Relaxed structures: GeS2

In GeS2, every Ge atom was replaced by Si, Sn or Pb. Each began in the structure of GeS2, and the atoms and the lattice relaxed within its symmetry.

GeS2 (P42/nmc), relaxed in PBE+D3(BJ) (Quantum ESPRESSO):
{"group": "P4_2/nmc", "origin": 2, "cell": {"a": 3.484, "c": 10.82}, "sites": [["Ge", "2a", 0.25, 0.75, 0.25], ["S", "4d", 0.25, 0.25, 0.1185]]}

GeS2 (P42/nmc), relaxed in LDA+SOC (VASP):
{"group": "P4_2/nmc", "origin": 2, "cell": {"a": 3.452, "c": 10.454}, "sites": [["Ge", "2a", 0.25, 0.75, 0.25], ["S", "4d", 0.25, 0.25, 0.1147]]}

SiS2 (P42/nmc), relaxed in PBE+D3(BJ) (Quantum ESPRESSO):
{"group": "P4_2/nmc", "origin": 2, "cell": {"a": 3.352, "c": 10.952}, "sites": [["S", "4d", 0.25, 0.25, 0.1264], ["Si", "2a", 0.25, 0.75, 0.25]]}

SiS2 (P42/nmc), relaxed in LDA+SOC (VASP):
{"group": "P4_2/nmc", "origin": 2, "cell": {"a": 3.333, "c": 10.691}, "sites": [["S", "4d", 0.25, 0.25, 0.1237], ["Si", "2a", 0.25, 0.75, 0.25]]}

SnS2 (P42/nmc), relaxed in LDA+SOC (VASP):
{"group": "P4_2/nmc", "origin": 2, "cell": {"a": 3.739, "c": 10.293}, "sites": [["S", "4d", 0.25, 0.25, 0.1022], ["Sn", "2a", 0.25, 0.75, 0.25]]}

PbS2 (P42/nmc), relaxed in PBE+D3(BJ) (Quantum ESPRESSO) (doubtful):
{"group": "P4_2/nmc", "origin": 2, "cell": {"a": 4.081, "c": 9.289}, "sites": [["Pb", "2a", 0.25, 0.75, 0.25], ["S", "4d", 0.25, 0.25, 0.0838]]}

PbS2 (P42/nmc), relaxed in LDA+SOC (VASP):
{"group": "P4_2/nmc", "origin": 2, "cell": {"a": 4.044, "c": 8.968}, "sites": [["Pb", "2a", 0.25, 0.75, 0.25], ["S", "4d", 0.25, 0.25, 0.0796]]}

SiS2 (P42/nmc), held on the lattice of GeS2, relaxed in PBE+D3(BJ) (Quantum ESPRESSO):
{"group": "P4_2/nmc", "origin": 2, "cell": {"a": 3.484, "c": 10.825}, "sites": [["S", "4d", 0.25, 0.25, 0.1281], ["Si", "2a", 0.25, 0.75, 0.25]]}

SiS2 (P42/nmc), held on the lattice of GeS2, relaxed in LDA+SOC (VASP):
{"group": "P4_2/nmc", "origin": 2, "cell": {"a": 3.451, "c": 10.461}, "sites": [["S", "4d", 0.25, 0.25, 0.1241], ["Si", "2a", 0.25, 0.75, 0.25]]}
